Relaxed structures: Ti5Ge

In Ti5Ge, every Ti atom was replaced by V, Mn, Zr or Nb. Each began in the structure of Ti5Ge, and the atoms and the lattice relaxed within its symmetry.

Ti5Ge (P-62m), unstable to distortion according to a learned potential, relaxed in r2SCAN:
{"group": "P-62m", "cell": {"a": 4.997, "c": 4.575}, "sites": [["Ge", "1a", 0, 0, 0], ["Ti", "2c", "1/3", "2/3", 0], ["Ti", "3g", 0, 0.3115, 0.5]]}

Ti5Ge (P-62m), unstable to distortion according to a learned potential, relaxed in PBEsol:
{"group": "P-62m", "cell": {"a": 4.95, "c": 4.532}, "sites": [["Ge", "1a", 0, 0, 0], ["Ti", "2c", "1/3", "2/3", 0], ["Ti", "3g", 0, 0.3135, 0.5]]}

Ti5Ge (P-62m), unstable to distortion according to a learned potential, relaxed in r2SCAN+rVV10:
{"group": "P-62m", "cell": {"a": 4.984, "c": 4.563}, "sites": [["Ge", "1a", 0, 0, 0], ["Ti", "2c", "1/3", "2/3", 0], ["Ti", "3g", 0, 0.3117, 0.5]]}

V5Ge (P-62m), unstable to distortion according to a learned potential, relaxed in PBEsol:
{"group": "P-62m", "cell": {"a": 4.551, "c": 4.441}, "sites": [["Ge", "1a", 0, 0, 0], ["V", "2c", "1/3", "2/3", 0], ["V", "3g", 0, 0.3321, 0.5]]}

V5Ge (P-62m), unstable to distortion according to a learned potential, relaxed in r2SCAN+rVV10:
{"group": "P-62m", "cell": {"a": 4.564, "c": 4.469}, "sites": [["Ge", "1a", 0, 0, 0], ["V", "2c", "1/3", "2/3", 0], ["V", "3g", 0, 0.3319, 0.5]]}

Mn5Ge (P-62m), relaxed in PBEsol:
{"group": "P-62m", "cell": {"a": 4.276, "c": 4.086}, "sites": [["Ge", "1a", 0, 0, 0], ["Mn", "2c", "1/3", "2/3", 0], ["Mn", "3g", 0, 0.3274, 0.5]]}

Mn5Ge (P-62m), relaxed in r2SCAN+rVV10:
{"group": "P-62m", "cell": {"a": 4.275, "c": 4.093}, "sites": [["Ge", "1a", 0, 0, 0], ["Mn", "2c", "1/3", "2/3", 0], ["Mn", "3g", 0, 0.3259, 0.5]]}

Zr5Ge (P-62m), unstable to distortion according to a learned potential, relaxed in PBEsol:
{"group": "P-62m", "cell": {"a": 5.417, "c": 4.934}, "sites": [["Ge", "1a", 0, 0, 0], ["Zr", "2c", "1/3", "2/3", 0], ["Zr", "3g", 0, 0.3128, 0.5]]}

Zr5Ge (P-62m), unstable to distortion according to a learned potential, relaxed in r2SCAN+rVV10:
{"group": "P-62m", "cell": {"a": 5.481, "c": 4.955}, "sites": [["Ge", "1a", 0, 0, 0], ["Zr", "2c", "1/3", "2/3", 0], ["Zr", "3g", 0, 0.3106, 0.5]]}

Nb5Ge (P-62m), unstable to distortion according to a learned potential, relaxed in PBEsol:
{"group": "P-62m", "cell": {"a": 4.962, "c": 4.873}, "sites": [["Ge", "1a", 0, 0, 0], ["Nb", "2c", "1/3", "2/3", 0], ["Nb", "3g", 0, 0.3299, 0.5]]}

Nb5Ge (P-62m), unstable to distortion according to a learned potential, relaxed in r2SCAN+rVV10:
{"group": "P-62m", "cell": {"a": 4.986, "c": 4.915}, "sites": [["Ge", "1a", 0, 0, 0], ["Nb", "2c", "1/3", "2/3", 0], ["Nb", "3g", 0, 0.3298, 0.5]]}

V5Ge (P-62m), held on the lattice of Ti5Ge, relaxed in r2SCAN:
{"group": "P-62m", "cell": {"a": 4.998, "c": 4.575}, "sites": [["Ge", "1a", 0, 0, 0], ["V", "2c", "1/3", "2/3", 0], ["V", "3g", 0, 0.3344, 0.5]]}

V5Ge (P-62m), held on the lattice of Ti5Ge, relaxed in PBEsol:
{"group": "P-62m", "cell": {"a": 4.95, "c": 4.532}, "sites": [["Ge", "1a", 0, 0, 0], ["V", "2c", "1/3", "2/3", 0], ["V", "3g", 0, 0.3344, 0.5]]}

V5Ge (P-62m), held on the lattice of Ti5Ge, relaxed in r2SCAN+rVV10:
{"group": "P-62m", "cell": {"a": 4.984, "c": 4.562}, "sites": [["Ge", "1a", 0, 0, 0], ["V", "2c", "1/3", "2/3", 0], ["V", "3g", 0, 0.3342, 0.5]]}
